Relaxed structures: WC

The crystal structure of WC was changed from WC type to rocksalt or NiAs type. The composition was held, and the atoms and the lattice relaxed within each structure's symmetry.

WC (P-6m2), relaxed in BLYP (Quantum ESPRESSO):
{"group": "P-6m2", "cell": {"a": 2.96, "c": 2.874}, "sites": [["C", "1b", 0, 0, 0.5], ["W", "1e", "2/3", "1/3", 0]]}

WC (P-6m2), relaxed in MS1 (VASP):
{"group": "P-6m2", "cell": {"a": 2.907, "c": 2.836}, "sites": [["C", "1b", 0, 0, 0.5], ["W", "1e", "2/3", "1/3", 0]]}

WC (P-6m2), relaxed in SCAN (GPAW):
{"group": "P-6m2", "cell": {"a": 2.9, "c": 2.826}, "sites": [["C", "1b", 0, 0, 0.5], ["W", "1e", "2/3", "1/3", 0]]}

WC (Fm-3m), unstable to distortion according to a learned potential, relaxed in r2SCAN (VASP):
{"group": "Fm-3m", "cell": {"a": 4.371}, "sites": [["C", "4b", 0, 0, 0.5], ["W", "4a", 0, 0, 0]]}

WC (Fm-3m), unstable to distortion according to a learned potential, relaxed in MS1 (VASP):
{"group": "Fm-3m", "cell": {"a": 4.358}, "sites": [["C", "4b", 0, 0, 0.5], ["W", "4a", 0, 0, 0]]}

WC (Fm-3m), unstable to distortion according to a learned potential, relaxed in SCAN (GPAW):
{"group": "Fm-3m", "cell": {"a": 4.346}, "sites": [["C", "4b", 0, 0, 0.5], ["W", "4a", 0, 0, 0]]}

WC (Fm-3m), unstable to distortion according to a learned potential, relaxed in LDA (SIESTA):
{"group": "Fm-3m", "cell": {"a": 4.331}, "sites": [["C", "4b", 0, 0, 0.5], ["W", "4a", 0, 0, 0]]}

WC (P63/mmc), relaxed in BLYP (Quantum ESPRESSO):
{"group": "P6_3/mmc", "cell": {"a": 2.961, "c": 5.795}, "sites": [["C", "2c", "1/3", "2/3", 0.25], ["W", "2a", 0, 0, 0]]}

WC (P63/mmc), relaxed in MS1 (VASP):
{"group": "P6_3/mmc", "cell": {"a": 2.898, "c": 5.741}, "sites": [["C", "2c", "1/3", "2/3", 0.25], ["W", "2a", 0, 0, 0]]}

WC (P63/mmc), relaxed in SCAN (GPAW):
{"group": "P6_3/mmc", "cell": {"a": 2.893, "c": 5.719}, "sites": [["C", "2c", "1/3", "2/3", 0.25], ["W", "2a", 0, 0, 0]]}

WC (P63/mmc), relaxed in HSE06 (VASP):
{"group": "P6_3/mmc", "cell": {"a": 2.893, "c": 5.716}, "sites": [["C", "2c", "1/3", "2/3", 0.25], ["W", "2a", 0, 0, 0]]}

WC (P63/mmc), relaxed in LDA (SIESTA):
{"group": "P6_3/mmc", "cell": {"a": 2.881, "c": 5.693}, "sites": [["C", "2c", "1/3", "2/3", 0.25], ["W", "2a", 0, 0, 0]]}
